Relaxed structures: Mn2CoGe

In Mn2CoGe, one Co atom in 8 was replaced by Mo or Pb. All runs used one cell of 32 atoms, in which the atoms and the lattice relaxed.

Mo substituting for Co in Mn2CoGe (F-43m), 1 in 8, spin-polarized, relaxed in PBEsol (doubtful):
{"group": "F-43m", "cell": {"a": 11.364}, "sites": [["Co", "4c", 0.25, 0.25, 0.25], ["Co", "24f", 0, 0, 0.2508], ["Ge", "16e", 0.1211, 0.1211, 0.8789], ["Ge", "16e", 0.1244, 0.1244, 0.3756], ["Mn", "4a", 0, 0, 0], ["Mn", "4b", 0, 0, 0.5], ["Mn", "16e", 0.1231, 0.1231, 0.6231], ["Mn", "16e", 0.126, 0.126, 0.126], ["Mn", "24g", 0.0028, 0.25, 0.25], ["Mo", "4d", 0.25, 0.25, 0.75]]}

Pb substituting for Co in Mn2CoGe (F-43m), 1 in 8, spin-polarized, relaxed in PBEsol (doubtful):
{"group": "F-43m", "cell": {"a": 11.525}, "sites": [["Co", "4c", 0.25, 0.25, 0.25], ["Co", "24f", 0, 0, 0.2509], ["Ge", "16e", 0.1132, 0.1132, 0.8868], ["Ge", "16e", 0.1245, 0.1245, 0.3755], ["Mn", "4a", 0, 0, 0], ["Mn", "4b", 0, 0, 0.5], ["Mn", "16e", 0.1195, 0.1195, 0.6195], ["Mn", "16e", 0.1272, 0.1272, 0.1272], ["Mn", "24g", 0.0025, 0.25, 0.25], ["Pb", "4d", 0.25, 0.25, 0.75]]}
